Relaxed structures: Ge2Sb2Te5

Shear strain was applied to Ge2Sb2Te5 between [1-100] and [0001]. The strain is the decrease of the right angle between them, in hundredths of a radian. Only the atoms relaxed in the strained cells.

Ge2Sb2Te5 (P-3m1), relaxed in r2SCAN+rVV10 (VASP):
{"group": "P-3m1", "cell": {"a": 4.216, "c": 17.712}, "sites": [["Ge", "2c", 0, 0, 0.3344], ["Sb", "2d", "1/3", "2/3", 0.1139], ["Te", "1a", 0, 0, 0], ["Te", "2d", "1/3", "2/3", 0.4137], ["Te", "2d", "1/3", "2/3", 0.7874]]}

Ge2Sb2Te5 (P-3m1), relaxed in rev-vdW-DF2 (Quantum ESPRESSO):
{"group": "P-3m1", "cell": {"a": 4.253, "c": 17.452}, "sites": [["Ge", "2c", 0, 0, 0.3388], ["Sb", "2d", "1/3", "2/3", 0.1158], ["Te", "1a", 0, 0, 0], ["Te", "2d", "1/3", "2/3", 0.4202], ["Te", "2d", "1/3", "2/3", 0.7838]]}

Ge2Sb2Te5 (P-3m1), relaxed in BEEF-vdW (VASP):
{"group": "P-3m1", "cell": {"a": 4.296, "c": 18.554}, "sites": [["Ge", "2c", 0, 0, 0.3358], ["Sb", "2d", "1/3", "2/3", 0.1102], ["Te", "1a", 0, 0, 0], ["Te", "2d", "1/3", "2/3", 0.4126], ["Te", "2d", "1/3", "2/3", 0.7959]]}

Ge2Sb2Te5 (P-3m1), +1.5% shear strain between [1-100] and [0001], relaxed in r2SCAN+rVV10 (VASP):
{"group": "C2/m", "cell": {"a": 7.303, "b": 4.217, "c": 17.708, "beta": 90.86}, "sites": [["Ge", "4i", 0.006, 0, 0.3343], ["Sb", "4i", 0.1697, 0.5, 0.1139], ["Te", "2a", 0, 0, 0], ["Te", "4i", 0.1604, 0.5, 0.7875], ["Te", "4i", 0.1752, 0.5, 0.4136]]}

Ge2Sb2Te5 (P-3m1), +1.5% shear strain between [1-100] and [0001], relaxed in rev-vdW-DF2 (Quantum ESPRESSO):
{"group": "C2/m", "cell": {"a": 7.366, "b": 4.253, "c": 17.451, "beta": 90.86}, "sites": [["Ge", "4i", 0.0011, 0, 0.3388], ["Sb", "4i", 0.1684, 0.5, 0.1157], ["Te", "2a", 0, 0, 0], ["Te", "4i", 0.1617, 0.5, 0.7839], ["Te", "4i", 0.1707, 0.5, 0.4202]]}

Ge2Sb2Te5 (P-3m1), +1.5% shear strain between [1-100] and [0001], relaxed in BEEF-vdW (VASP):
{"group": "C2/m", "cell": {"a": 7.441, "b": 4.296, "c": 18.554, "beta": 90.86}, "sites": [["Ge", "4i", 0.0063, 0, 0.3357], ["Sb", "4i", 0.1702, 0.5, 0.1102], ["Te", "2a", 0, 0, 0], ["Te", "4i", 0.1598, 0.5, 0.7959], ["Te", "4i", 0.1755, 0.5, 0.4124]]}

Ge2Sb2Te5 (P-3m1), +3% shear strain between [1-100] and [0001], relaxed in r2SCAN+rVV10 (VASP):
{"group": "C2/m", "cell": {"a": 7.304, "b": 4.217, "c": 17.709, "beta": 91.72}, "sites": [["Ge", "4i", 0.0156, 0, 0.3331], ["Sb", "4i", 0.1733, 0.5, 0.1137], ["Te", "2a", 0, 0, 0], ["Te", "4i", 0.1535, 0.5, 0.7877], ["Te", "4i", 0.1871, 0.5, 0.4124]]}

Ge2Sb2Te5 (P-3m1), +3% shear strain between [1-100] and [0001], relaxed in rev-vdW-DF2 (Quantum ESPRESSO):
{"group": "C2/m", "cell": {"a": 7.367, "b": 4.253, "c": 17.453, "beta": 91.72}, "sites": [["Ge", "4i", 0.0106, 0, 0.3373], ["Sb", "4i", 0.1721, 0.5, 0.1153], ["Te", "2a", 0, 0, 0], ["Te", "4i", 0.1549, 0.5, 0.7844], ["Te", "4i", 0.1817, 0.5, 0.4187]]}

Ge2Sb2Te5 (P-3m1), +3% shear strain between [1-100] and [0001], relaxed in BEEF-vdW (VASP):
{"group": "C2/m", "cell": {"a": 7.442, "b": 4.296, "c": 18.556, "beta": 91.72}, "sites": [["Ge", "4i", 0.0138, 0, 0.335], ["Sb", "4i", 0.1737, 0.5, 0.1101], ["Te", "2a", 0, 0, 0], ["Te", "4i", 0.1529, 0.5, 0.796], ["Te", "4i", 0.1857, 0.5, 0.4117]]}

Ge2Sb2Te5 (P-3m1), +4.5% shear strain between [1-100] and [0001], relaxed in r2SCAN+rVV10 (VASP):
{"group": "C2/m", "cell": {"a": 7.305, "b": 4.217, "c": 17.712, "beta": 92.58}, "sites": [["Ge", "4i", 0.0287, 0, 0.332], ["Sb", "4i", 0.1776, 0.5, 0.1135], ["Te", "2a", 0, 0, 0], ["Te", "4i", 0.1457, 0.5, 0.7879], ["Te", "4i", 0.2026, 0.5, 0.4113]]}

Ge2Sb2Te5 (P-3m1), +4.5% shear strain between [1-100] and [0001], relaxed in rev-vdW-DF2 (Quantum ESPRESSO):
{"group": "C2/m", "cell": {"a": 7.368, "b": 4.253, "c": 17.455, "beta": 92.58}, "sites": [["Ge", "4i", 0.0216, 0, 0.3362], ["Sb", "4i", 0.1759, 0.5, 0.1152], ["Te", "2a", 0, 0, 0], ["Te", "4i", 0.1477, 0.5, 0.7846], ["Te", "4i", 0.1949, 0.5, 0.4175]]}

Ge2Sb2Te5 (P-3m1), +4.5% shear strain between [1-100] and [0001], relaxed in BEEF-vdW (VASP):
{"group": "C2/m", "cell": {"a": 7.443, "b": 4.296, "c": 18.558, "beta": 92.58}, "sites": [["Ge", "4i", 0.028, 0, 0.3325], ["Sb", "4i", 0.1779, 0.5, 0.1099], ["Te", "2a", 0, 0, 0], ["Te", "4i", 0.1451, 0.5, 0.7964], ["Te", "4i", 0.2027, 0.5, 0.4092]]}
